Relaxed structures: Pb5C3Ge2

Hydrostatic pressure was applied to Pb5C3Ge2. The atoms and the lattice relaxed at each pressure.

Pb5C3Ge2 (R3m), unstable to distortion according to a learned potential, relaxed in PBE (VASP):
{"group": "R3m", "cell": {"a": 3.774, "c": 58.418}, "sites": [["C", "3a", 0, 0, 0.386], ["C", "3a", 0, 0, 0.613], ["C", "3a", 0, 0, 0.9995], ["Ge", "3a", 0, 0, 0.115], ["Ge", "3a", 0, 0, 0.8745], ["Pb", "3a", 0, 0, 0.0665], ["Pb", "3a", 0, 0, 0.3463], ["Pb", "3a", 0, 0, 0.5734], ["Pb", "3a", 0, 0, 0.8158], ["Pb", "3a", 0, 0, 0.9599]]}

Pb5C3Ge2 (R3m), at 1 GPa, relaxed in PBE (VASP):
{"group": "R3m", "cell": {"a": 3.746, "c": 57.968}, "sites": [["C", "3a", 0, 0, 0.3862], ["C", "3a", 0, 0, 0.6126], ["C", "3a", 0, 0, 0.9994], ["Ge", "3a", 0, 0, 0.1155], ["Ge", "3a", 0, 0, 0.8734], ["Pb", "3a", 0, 0, 0.0669], ["Pb", "3a", 0, 0, 0.3464], ["Pb", "3a", 0, 0, 0.5729], ["Pb", "3a", 0, 0, 0.8169], ["Pb", "3a", 0, 0, 0.9597]]}

Pb5C3Ge2 (R3m), at 2 GPa, relaxed in PBE (VASP):
{"group": "R3m", "cell": {"a": 3.706, "c": 57.948}, "sites": [["C", "3a", 0, 0, 0.3859], ["C", "3a", 0, 0, 0.6124], ["C", "3a", 0, 0, 0.9991], ["Ge", "3a", 0, 0, 0.1155], ["Ge", "3a", 0, 0, 0.8727], ["Pb", "3a", 0, 0, 0.0668], ["Pb", "3a", 0, 0, 0.3463], ["Pb", "3a", 0, 0, 0.5727], ["Pb", "3a", 0, 0, 0.8191], ["Pb", "3a", 0, 0, 0.9596]]}

Pb5C3Ge2 (R3m), at 3 GPa, relaxed in PBE (VASP):
{"group": "R3m", "cell": {"a": 3.682, "c": 57.755}, "sites": [["C", "3a", 0, 0, 0.0008], ["C", "3a", 0, 0, 0.3877], ["C", "3a", 0, 0, 0.6141], ["Ge", "3a", 0, 0, 0.1279], ["Ge", "3a", 0, 0, 0.8845], ["Pb", "3a", 0, 0, 0.0404], ["Pb", "3a", 0, 0, 0.1807], ["Pb", "3a", 0, 0, 0.4274], ["Pb", "3a", 0, 0, 0.6536], ["Pb", "3a", 0, 0, 0.933]]}
